Relaxed structures: SnGeSeTe

Sheets with different numbers of (001) layers were taken from layered SnGeSeTe, stacked as in the bulk. Indices refer to the conventional cell of the ordered crystal (Pm). Each sheet stands free in vacuum, and its atoms and in-plane lattice relaxed.

SnGeSeTe (Pm), relaxed in r2SCAN+rVV10 (VASP):
{"group": "Pm", "cell": {"a": 4.726, "b": 4.105, "c": 11.49, "beta": 91.0}, "sites": [["Ge", "1a", 0.6428, 0, 0.6079], ["Ge", "1a", 0.9027, 0, 0.139], ["Se", "1a", 0.9895, 0, 0.3567], ["Se", "1b", 0.9824, 0.5, 0.6364], ["Sn", "1b", 0.0832, 0.5, 0.8776], ["Sn", "1b", 0.3726, 0.5, 0.3989], ["Te", "1a", 0.5162, 0, 0.8398], ["Te", "1b", 0.5105, 0.5, 0.1436]]}

SnGeSeTe (Pm), relaxed in rev-vdW-DF2 (VASP):
{"group": "Pm", "cell": {"a": 4.601, "b": 4.171, "c": 11.582, "beta": 90.67}, "sites": [["Ge", "1a", 0.64, 0, 0.609], ["Ge", "1a", 0.9126, 0, 0.1383], ["Se", "1a", 0.9796, 0, 0.3575], ["Se", "1b", 0.9943, 0.5, 0.6363], ["Sn", "1b", 0.0697, 0.5, 0.881], ["Sn", "1b", 0.3803, 0.5, 0.3973], ["Te", "1a", 0.521, 0, 0.8418], ["Te", "1b", 0.5026, 0.5, 0.1388]]}

A sheet of SnGeSeTe (Pm), 1 layer, relaxed in r2SCAN+rVV10 (VASP):
4
Lattice="4.1868 0 0 0 4.4628 0 0 0 15.9948" pbc="T T F"
Te 2.093 2.186 6.43
Ge 0 4.074 6.665
Se 0 4.322 9.159
Sn 2.093 1.738 9.301

A sheet of SnGeSeTe (Pm), 1 layer, relaxed in rev-vdW-DF2 (VASP):
4
Lattice="4.2464 0 0 0 4.3704 0 0 0 15.9948" pbc="T T F"
Te 2.123 2.082 6.371
Ge 0 4.016 6.688
Se 0 4.195 9.22
Sn 2.123 1.773 9.277

A sheet of SnGeSeTe (Pm), 2 layers, relaxed in r2SCAN+rVV10 (VASP):
8
Lattice="4.1145 0 0 0 4.7305 0 0 0 21.6235" pbc="T T F"
Te 2.057 2.444 6.545
Ge 0 4.318 6.615
Se 0 4.68 9.112
Sn 2.057 1.788 9.432
Ge 0 2.952 11.995
Se 2.057 4.572 12.271
Te 0 2.303 14.689
Sn 2.057 0.223 14.953

A sheet of SnGeSeTe (Pm), 2 layers, relaxed in rev-vdW-DF2 (VASP):
8
Lattice="4.1946 0 0 0 4.5925 0 0 0 21.6235" pbc="T T F"
Te 2.097 2.299 6.456
Ge 0 4.201 6.608
Se 0 4.49 9.139
Sn 2.097 1.782 9.388
Ge 0 2.861 12.023
Se 2.097 4.511 12.258
Te 0 2.285 14.758
Sn 2.097 0.17 14.982

A sheet of SnGeSeTe (Pm), 3 layers, relaxed in r2SCAN+rVV10 (VASP):
12
Lattice="4.1197 0 0 0 4.6705 0 0 0 27.618" pbc="T T F"
Te 2.06 2.38 6.54
Ge 0 4.252 6.626
Se 0 4.591 9.126
Sn 2.06 1.761 9.44
Ge 0 2.911 11.977
Se 2.06 4.514 12.309
Te 0 2.27 14.672
Sn 2.06 0.207 15.029
Ge 0 4.153 18.141
Te 2.06 2.28 18.153
Se 0 4.512 20.648
Sn 2.06 1.679 21

A sheet of SnGeSeTe (Pm), 3 layers, relaxed in rev-vdW-DF2 (VASP):
12
Lattice="4.1963 0 0 0 4.5384 0 0 0 27.618" pbc="T T F"
Te 2.098 2.241 6.438
Ge 0 4.141 6.6
Se 0 4.411 9.135
Sn 2.098 1.759 9.382
Ge 0 2.82 11.986
Se 2.098 4.453 12.294
Te 0 2.238 14.72
Sn 2.098 0.139 15.061
Te 2.098 2.169 18.118
Ge 0 4.08 18.187
Se 0 4.35 20.729
Sn 2.098 1.705 21.009
